Relaxed structures: Si2GeN4

Shear strain was applied to Si2GeN4 between [100] and [010]. The strain is the decrease of the right angle between them, in hundredths of a radian. Indices refer to the conventional cell of the ordered crystal (P21/m). On the hexagonal axes of the simpler crystal in which Si and Ge aren't told apart, [010] is of the type <0001> and [100] is of the type <11-20>. Only the atoms relaxed in the strained cells.

Si2GeN4 (P21/m), relaxed in r2SCAN (VASP):
{"group": "P2_1/m", "cell": {"a": 7.739, "b": 2.966, "c": 7.782, "beta": 119.67}, "sites": [["Ge", "2e", 0.231, 0.25, 0.8265], ["N", "2e", 0.0435, 0.75, 0.3385], ["N", "2e", 0.3042, 0.75, 0.9837], ["N", "2e", 0.3324, 0.25, 0.3018], ["N", "2e", 0.338, 0.25, 0.6606], ["Si", "2e", 0.1806, 0.25, 0.4077], ["Si", "2e", 0.4067, 0.75, 0.2375]]}

Si2GeN4 (P21/m), +1.2% shear strain between [100] and [010], relaxed in PBE (Quantum ESPRESSO):
{"group": "P-1", "cell": {"a": 2.986, "b": 7.792, "c": 7.823, "alpha": 60.35, "beta": 89.66, "gamma": 89.31}, "sites": [["Ge", "2i", 0.2458, 0.2309, 0.1728], ["N", "2i", 0.2446, 0.9575, 0.3376], ["N", "2i", 0.2506, 0.3326, 0.6979], ["N", "2i", 0.2517, 0.3374, 0.3387], ["N", "2i", 0.2539, 0.6967, 0.983], ["Si", "2i", 0.2523, 0.5928, 0.2378], ["Si", "2i", 0.2527, 0.18, 0.5923]]}

Si2GeN4 (P21/m), +1.2% shear strain between [100] and [010], relaxed in r2SCAN (VASP):
{"group": "P-1", "cell": {"a": 2.968, "b": 7.733, "c": 7.777, "alpha": 60.4, "beta": 89.66, "gamma": 89.31}, "sites": [["Ge", "2i", 0.2457, 0.2308, 0.1733], ["N", "2i", 0.2445, 0.9564, 0.3385], ["N", "2i", 0.2506, 0.3327, 0.698], ["N", "2i", 0.2517, 0.3378, 0.3393], ["N", "2i", 0.254, 0.696, 0.9838], ["Si", "2i", 0.2523, 0.5931, 0.2376], ["Si", "2i", 0.2529, 0.1806, 0.5922]]}

Si2GeN4 (P21/m), +2.4% shear strain between [100] and [010], relaxed in PBE (Quantum ESPRESSO):
{"group": "P-1", "cell": {"a": 2.986, "b": 7.793, "c": 7.824, "alpha": 60.35, "beta": 89.32, "gamma": 88.62}, "sites": [["Ge", "2i", 0.2415, 0.2309, 0.1728], ["N", "2i", 0.2392, 0.9576, 0.3375], ["N", "2i", 0.2512, 0.3328, 0.6977], ["N", "2i", 0.2535, 0.3373, 0.3386], ["N", "2i", 0.2579, 0.6968, 0.983], ["Si", "2i", 0.2546, 0.5927, 0.2378], ["Si", "2i", 0.2555, 0.18, 0.5923]]}

Si2GeN4 (P21/m), +2.4% shear strain between [100] and [010], relaxed in r2SCAN (VASP):
{"group": "P-1", "cell": {"a": 2.968, "b": 7.734, "c": 7.777, "alpha": 60.4, "beta": 89.32, "gamma": 88.62}, "sites": [["Ge", "2i", 0.2414, 0.2307, 0.1732], ["N", "2i", 0.239, 0.9564, 0.3385], ["N", "2i", 0.2513, 0.3328, 0.6979], ["N", "2i", 0.2536, 0.3377, 0.3393], ["N", "2i", 0.258, 0.6961, 0.9838], ["Si", "2i", 0.2546, 0.593, 0.2377], ["Si", "2i", 0.2557, 0.1806, 0.5922]]}

Si2GeN4 (P21/m), +3.6% shear strain between [100] and [010], relaxed in PBE (Quantum ESPRESSO):
{"group": "P-1", "cell": {"a": 2.986, "b": 7.793, "c": 7.824, "alpha": 60.34, "beta": 88.98, "gamma": 87.94}, "sites": [["Ge", "2i", 0.2372, 0.2309, 0.1727], ["N", "2i", 0.2338, 0.9576, 0.3374], ["N", "2i", 0.2518, 0.333, 0.6975], ["N", "2i", 0.2552, 0.3371, 0.3386], ["N", "2i", 0.2618, 0.6969, 0.9831], ["Si", "2i", 0.257, 0.5925, 0.2379], ["Si", "2i", 0.2583, 0.18, 0.5923]]}

Si2GeN4 (P21/m), +3.6% shear strain between [100] and [010], relaxed in r2SCAN (VASP):
{"group": "P-1", "cell": {"a": 2.969, "b": 7.734, "c": 7.777, "alpha": 60.39, "beta": 88.98, "gamma": 87.94}, "sites": [["Ge", "2i", 0.2371, 0.2307, 0.1732], ["N", "2i", 0.2334, 0.9565, 0.3383], ["N", "2i", 0.2518, 0.333, 0.6977], ["N", "2i", 0.2555, 0.3375, 0.3392], ["N", "2i", 0.2619, 0.6962, 0.984], ["Si", "2i", 0.257, 0.5928, 0.2378], ["Si", "2i", 0.2586, 0.1806, 0.5922]]}
